YZrPb (P4/nmm)

This crystal was modelled from YZrBi (P4/nmm) by replacing Bi by Pb.

r2SCAN: meta-GGA DFT (our DFT code), gave the structure
HSE06: hybrid DFT (our DFT code), relaxed for itself
PBEsol: plane-wave DFT (our DFT code), relaxed for itself
SevenNet-0: machine-learned potential, relaxed for itself

Computing times, on virtual CPUs of a shared Intel Xeon server
Method | k-points | One run
r2SCAN (our DFT code) | 8×8×4 | 2.3 min on 1 CPU
r2SCAN (VASP) | 8×8×4 | not given
PBEsol (our DFT code) | 8×8×4 | 66 s on 1 CPU
r2SCAN+rVV10 (VASP) | 8×8×4 | not given
OFR2 (VASP) | 8×8×4 | not given
HSE06 (our DFT code) | 7×7×3 | 2.5 min on 2 CPUs
SevenNet-0 | n/a | under 1 s on 1 CPU
One run is the wall time to compute the 6-atom cell from scratch, at fixed geometry with those k-points, plus any analysis of its bands, orbitals and charges, which differs between methods.

HSE06 tends to make a metal's bands too wide and its moments too large, so a GGA is often nearer to measurement. The density of states is a broadened average over interpolated bands, and can be 20% or more from the value at the Fermi level itself.

The crystal is tetragonal, P4/nmm (No. 129, origin choice 1), with a = 4.403 Å, c = 8.326 Å. Its sites are Y 2c (1/2, 0, 0.336); Zr 2a (0, 0, 0); Pb 2c (0, 1/2, 0.272).

Property | Method and value
Formation energy (eV/atom) | r2SCAN gives −0.586, HSE06 gives −0.573, PBEsol gives −0.486, SevenNet-0 gives −0.417
Volume per atom (Å³) | r2SCAN gives 26.90, HSE06 gives 26.77, PBEsol gives 25.93, SevenNet-0 gives 27.31
Bulk modulus (GPa) | HSE06 gives 76, PBEsol gives 76, SevenNet-0 gives 71
Density of states at E_F (states/eV per atom) | r2SCAN gives 0.62, HSE06 gives 0.49, PBEsol gives 0.85
Shear modulus (GPa) | PBEsol gives 33, SevenNet-0 gives 12
Debye temperature from elasticity (K) | PBEsol gives 225, SevenNet-0 gives 138
Highest phonon at Γ (cm⁻¹) | r2SCAN gives 210, HSE06 gives 218, PBEsol gives 205, SevenNet-0 gives 128

It has no band gap in r2SCAN, and the states at the Fermi level are mainly Zr d and Y d. It has none in HSE06 either.

At 0 K, r2SCAN finds no imaginary vibration at the zone centre.